Tetragonal Au4Cu4In from first principles

The starting structure is a calculated one from the Alexandria database (agm003596607).

Method
Structure relaxed by r2SCAN in our DFT code. Relaxed separately: PBEsol (our DFT code) and the machine-learned potential PET-OMat-S.

Computing times, on virtual CPUs of a shared AMD EPYC server
Method | k-points | One run
r2SCAN (our DFT code) | 9×9×9 | 2.5 min on 1 CPU
r2SCAN (VASP) | 9×9×9 | not given
PBEsol (our DFT code) | 9×9×9 | 87 s on 1 CPU
HSE06 (our DFT code) | 9×9×9 | 67 s on 16 CPUs
HISS (our DFT code) | 9×9×9 | 72 s on 16 CPUs
PET-OMat-S | n/a | under 1 s on 1 CPU
One run is the wall time to compute the 9-atom cell from scratch, at fixed geometry with those k-points, plus any analysis of its bands, orbitals and charges, which differs between methods.

The density of states is a broadened average over interpolated bands, and can be 20% or more from the value at the Fermi level itself.

Properties
Property | r2SCAN | PBEsol | PET-OMat-S
Formation energy (eV/atom) | −0.038 | −0.034 | −0.038
Volume per atom (Å³) | 15.57 | 15.15 | 15.91
Bulk modulus (GPa) | n/a | 143 | 115
Density of states at E_F (states/eV per atom) | 0.23 | 0.26 | n/a
Highest phonon at Γ (cm⁻¹) | n/a | 228 | 200

It has no band gap in r2SCAN. It has none in HSE06 or HISS either.

Stability
At 0 K, PBEsol finds no imaginary vibration at the zone centre.

Structure
The crystal is tetragonal (I4/m). Its primitive cell in extended XYZ format, in Å:
9
Lattice="-4.0148 4.0148 2.1736 4.0148 -4.0148 2.1736 4.0148 4.0148 -2.1736" pbc="T T T"
Cu 2.878 0.314 0
Cu 1.137 3.701 2.174
Cu 0.314 5.152 0
Cu 3.701 -1.137 2.174
In 0 0 0
Au 5.12 2.327 0
Au -1.105 1.688 2.174
Au 2.327 2.91 0
Au 1.688 1.105 2.174